Relaxed structures: Zr2Sn2S7Se

Hydrostatic pressure was applied to Zr2Sn2S7Se. The atoms and the lattice relaxed at each pressure.

Zr2Sn2S7Se (P3m1), relaxed in PBE+D3(BJ) (VASP):
{"group": "P3m1", "cell": {"a": 3.665, "c": 23.405}, "sites": [["S", "1a", 0, 0, 0.2497], ["S", "1a", 0, 0, 0.4983], ["S", "1a", 0, 0, 0.749], ["S", "1b", "1/3", "2/3", 0.1287], ["S", "1b", "1/3", "2/3", 0.6246], ["S", "1c", "2/3", "1/3", 0.3761], ["S", "1c", "2/3", "1/3", 0.8726], ["Se", "1a", 0, 0, 0.9973], ["Sn", "1b", "1/3", "2/3", 0.313], ["Sn", "1c", "2/3", "1/3", 0.5615], ["Zr", "1b", "1/3", "2/3", 0.8109], ["Zr", "1c", "2/3", "1/3", 0.0682]]}

Zr2Sn2S7Se (P3m1), relaxed in r2SCAN+rVV10 (VASP):
{"group": "P3m1", "cell": {"a": 3.681, "c": 23.931}, "sites": [["S", "1a", 0, 0, 0.2525], ["S", "1a", 0, 0, 0.5002], ["S", "1a", 0, 0, 0.7502], ["S", "1b", "1/3", "2/3", 0.1274], ["S", "1b", "1/3", "2/3", 0.6219], ["S", "1c", "2/3", "1/3", 0.3742], ["S", "1c", "2/3", "1/3", 0.8705], ["Se", "1a", 0, 0, 0.9997], ["Sn", "1b", "1/3", "2/3", 0.3134], ["Sn", "1c", "2/3", "1/3", 0.5611], ["Zr", "1b", "1/3", "2/3", 0.8104], ["Zr", "1c", "2/3", "1/3", 0.0684]]}

Zr2Sn2S7Se (P3m1), at 0.5 GPa, relaxed in r2SCAN+D3(BJ) (VASP):
{"group": "P3m1", "cell": {"a": 3.671, "c": 23.569}, "sites": [["S", "1a", 0, 0, 0.2517], ["S", "1a", 0, 0, 0.4995], ["S", "1a", 0, 0, 0.7492], ["S", "1b", "1/3", "2/3", 0.1281], ["S", "1b", "1/3", "2/3", 0.623], ["S", "1c", "2/3", "1/3", 0.3752], ["S", "1c", "2/3", "1/3", 0.8712], ["Se", "1a", 0, 0, 0.9987], ["Sn", "1b", "1/3", "2/3", 0.3135], ["Sn", "1c", "2/3", "1/3", 0.5613], ["Zr", "1b", "1/3", "2/3", 0.8102], ["Zr", "1c", "2/3", "1/3", 0.0683]]}

Zr2Sn2S7Se (P3m1), at 0.5 GPa, relaxed in PBE+D3(BJ) (VASP):
{"group": "P3m1", "cell": {"a": 3.656, "c": 23.147}, "sites": [["S", "1a", 0, 0, 0.2493], ["S", "1a", 0, 0, 0.4975], ["S", "1a", 0, 0, 0.748], ["S", "1b", "1/3", "2/3", 0.1295], ["S", "1b", "1/3", "2/3", 0.6253], ["S", "1c", "2/3", "1/3", 0.3771], ["S", "1c", "2/3", "1/3", 0.8731], ["Se", "1a", 0, 0, 0.9966], ["Sn", "1b", "1/3", "2/3", 0.3132], ["Sn", "1c", "2/3", "1/3", 0.5615], ["Zr", "1b", "1/3", "2/3", 0.8105], ["Zr", "1c", "2/3", "1/3", 0.0683]]}

Zr2Sn2S7Se (P3m1), at 0.5 GPa, relaxed in r2SCAN+rVV10 (VASP):
{"group": "P3m1", "cell": {"a": 3.673, "c": 23.633}, "sites": [["S", "1a", 0, 0, 0.252], ["S", "1a", 0, 0, 0.4995], ["S", "1a", 0, 0, 0.7491], ["S", "1b", "1/3", "2/3", 0.1283], ["S", "1b", "1/3", "2/3", 0.6227], ["S", "1c", "2/3", "1/3", 0.3752], ["S", "1c", "2/3", "1/3", 0.8711], ["Se", "1a", 0, 0, 0.9989], ["Sn", "1b", "1/3", "2/3", 0.3137], ["Sn", "1c", "2/3", "1/3", 0.5611], ["Zr", "1b", "1/3", "2/3", 0.8101], ["Zr", "1c", "2/3", "1/3", 0.0684]]}

Zr2Sn2S7Se (P3m1), at 1 GPa, relaxed in r2SCAN+D3(BJ) (VASP):
{"group": "P3m1", "cell": {"a": 3.664, "c": 23.34}, "sites": [["S", "1a", 0, 0, 0.2513], ["S", "1a", 0, 0, 0.4988], ["S", "1a", 0, 0, 0.7484], ["S", "1b", "1/3", "2/3", 0.1289], ["S", "1b", "1/3", "2/3", 0.6235], ["S", "1c", "2/3", "1/3", 0.3759], ["S", "1c", "2/3", "1/3", 0.8717], ["Se", "1a", 0, 0, 0.9981], ["Sn", "1b", "1/3", "2/3", 0.3136], ["Sn", "1c", "2/3", "1/3", 0.5612], ["Zr", "1b", "1/3", "2/3", 0.8101], ["Zr", "1c", "2/3", "1/3", 0.0684]]}

Zr2Sn2S7Se (P3m1), at 1 GPa, relaxed in PBE+D3(BJ) (VASP):
{"group": "P3m1", "cell": {"a": 3.648, "c": 22.941}, "sites": [["S", "1a", 0, 0, 0.2489], ["S", "1a", 0, 0, 0.4968], ["S", "1a", 0, 0, 0.7471], ["S", "1b", "1/3", "2/3", 0.1302], ["S", "1b", "1/3", "2/3", 0.6258], ["S", "1c", "2/3", "1/3", 0.3779], ["S", "1c", "2/3", "1/3", 0.8735], ["Se", "1a", 0, 0, 0.9961], ["Sn", "1b", "1/3", "2/3", 0.3135], ["Sn", "1c", "2/3", "1/3", 0.5614], ["Zr", "1b", "1/3", "2/3", 0.8104], ["Zr", "1c", "2/3", "1/3", 0.0684]]}

Zr2Sn2S7Se (P3m1), at 1 GPa, relaxed in r2SCAN+rVV10 (VASP):
{"group": "P3m1", "cell": {"a": 3.666, "c": 23.4}, "sites": [["S", "1a", 0, 0, 0.2515], ["S", "1a", 0, 0, 0.4988], ["S", "1a", 0, 0, 0.7483], ["S", "1b", "1/3", "2/3", 0.129], ["S", "1b", "1/3", "2/3", 0.6233], ["S", "1c", "2/3", "1/3", 0.376], ["S", "1c", "2/3", "1/3", 0.8716], ["Se", "1a", 0, 0, 0.9982], ["Sn", "1b", "1/3", "2/3", 0.3138], ["Sn", "1c", "2/3", "1/3", 0.5611], ["Zr", "1b", "1/3", "2/3", 0.81], ["Zr", "1c", "2/3", "1/3", 0.0685]]}

Zr2Sn2S7Se (P3m1), at 2 GPa, relaxed in r2SCAN+D3(BJ) (VASP):
{"group": "P3m1", "cell": {"a": 3.65, "c": 22.973}, "sites": [["S", "1a", 0, 0, 0.2506], ["S", "1a", 0, 0, 0.4977], ["S", "1a", 0, 0, 0.7471], ["S", "1b", "1/3", "2/3", 0.1301], ["S", "1b", "1/3", "2/3", 0.6243], ["S", "1c", "2/3", "1/3", 0.3772], ["S", "1c", "2/3", "1/3", 0.8725], ["Se", "1a", 0, 0, 0.9971], ["Sn", "1b", "1/3", "2/3", 0.314], ["Sn", "1c", "2/3", "1/3", 0.5611], ["Zr", "1b", "1/3", "2/3", 0.8098], ["Zr", "1c", "2/3", "1/3", 0.0685]]}

Zr2Sn2S7Se (P3m1), at 2 GPa, relaxed in PBE+D3(BJ) (VASP):
{"group": "P3m1", "cell": {"a": 3.633, "c": 22.604}, "sites": [["S", "1a", 0, 0, 0.2484], ["S", "1a", 0, 0, 0.4955], ["S", "1a", 0, 0, 0.7457], ["S", "1b", "1/3", "2/3", 0.1315], ["S", "1b", "1/3", "2/3", 0.6265], ["S", "1c", "2/3", "1/3", 0.3793], ["S", "1c", "2/3", "1/3", 0.8742], ["Se", "1a", 0, 0, 0.9951], ["Sn", "1b", "1/3", "2/3", 0.3139], ["Sn", "1c", "2/3", "1/3", 0.5612], ["Zr", "1b", "1/3", "2/3", 0.81], ["Zr", "1c", "2/3", "1/3", 0.0686]]}

Zr2Sn2S7Se (P3m1), at 2 GPa, relaxed in r2SCAN+rVV10 (VASP):
{"group": "P3m1", "cell": {"a": 3.652, "c": 23.03}, "sites": [["S", "1a", 0, 0, 0.2507], ["S", "1a", 0, 0, 0.4976], ["S", "1a", 0, 0, 0.747], ["S", "1b", "1/3", "2/3", 0.1302], ["S", "1b", "1/3", "2/3", 0.6241], ["S", "1c", "2/3", "1/3", 0.3773], ["S", "1c", "2/3", "1/3", 0.8724], ["Se", "1a", 0, 0, 0.9972], ["Sn", "1b", "1/3", "2/3", 0.3141], ["Sn", "1c", "2/3", "1/3", 0.5609], ["Zr", "1b", "1/3", "2/3", 0.8098], ["Zr", "1c", "2/3", "1/3", 0.0687]]}
